Relaxed structures: YSc2AlN4

In YSc2AlN4, every Al atom was replaced by Ga or In. Each began in the structure of YSc2AlN4, and the atoms and the lattice relaxed within its symmetry.

YSc2AlN4 (P1), relaxed in PBEsol (VASP):
16
Lattice="-5.284 1.5974 -0.003 -0.0051 6.3727 -0.0012 0.9551 3.1866 -5.4761" pbc="T T T"
Sc -4.292 9.571 -5.478
Al 0.763 4.814 -5.402
N -0.481 6.347 -4.854
N -0.451 9.604 -4.892
Sc -1.966 7.931 -4.174
Sc -1.98 4.809 -4.148
N -3.406 6.38 -3.748
N -3.298 9.56 -3.464
Y 0.459 3.205 -2.71
Y -4.802 7.96 -2.698
N -1.082 4.829 -1.987
N -1.009 1.55 -1.885
Sc -2.421 3.186 -1.336
Al -2.299 6.383 -1.164
N -3.751 4.868 -0.677
N -3.704 7.816 -0.703

YSc2AlN4 (P1), relaxed in LDA (SIESTA):
16
Lattice="-5.2448 1.5752 -0.0038 0.0065 6.3224 -0.0171 0.9576 3.1768 -5.4457" pbc="T T T"
Sc -4.249 9.507 -5.457
Al 0.871 4.897 -5.394
N -0.434 9.528 -4.89
N -0.476 6.316 -4.831
Sc -1.922 7.878 -4.16
Sc -1.94 4.771 -4.137
N -3.342 6.32 -3.658
N -3.258 9.493 -3.467
Y 0.465 3.203 -2.717
Y -4.741 7.903 -2.698
N -1.102 4.815 -1.975
N -1.018 1.553 -1.918
Sc -2.405 3.174 -1.334
Al -2.187 6.424 -1.232
N -3.649 7.693 -0.72
N -3.897 4.62 -0.606

YSc2GaN4 (P1), relaxed in LDA (SIESTA):
16
Lattice="-5.2915 1.5886 -0.0162 0.0062 6.3748 -0.009 0.9511 3.1961 -5.4704" pbc="T T T"
Sc -4.296 9.573 -5.478
Ga 0.88 4.936 -5.374
N -0.454 9.578 -4.882
N -0.531 6.391 -4.843
Sc -1.964 4.8 -4.161
Sc -1.945 7.949 -4.165
N -3.355 6.366 -3.621
N -3.31 9.565 -3.497
Y -4.815 4.807 -2.736
Y -4.798 7.97 -2.703
N -1.057 7.967 -2.057
N -1.081 4.801 -2.01
Sc -2.424 3.199 -1.343
Ga -2.217 6.47 -1.274
N -3.707 7.779 -0.707
N -3.928 4.659 -0.62

YSc2InN4 (P1), relaxed in LDA (SIESTA):
16
Lattice="-5.3921 1.6327 0.0003 -0.0084 6.503 0.0122 0.9729 3.2398 -5.5227" pbc="T T T"
In 0.947 4.878 -5.514
Sc -4.412 9.742 -5.504
N -0.584 6.555 -4.86
N -0.533 9.709 -4.811
Sc -1.986 4.869 -4.187
Sc -1.976 8.13 -4.169
N -3.353 6.501 -3.485
N -3.382 9.754 -3.489
Y -4.89 4.879 -2.756
Y -4.908 8.127 -2.739
N -1.063 1.67 -2.102
N -0.995 4.81 -2.028
Sc -2.428 3.255 -1.355
In -2.434 6.486 -1.363
N -3.919 1.625 -0.623
N -3.926 4.886 -0.617
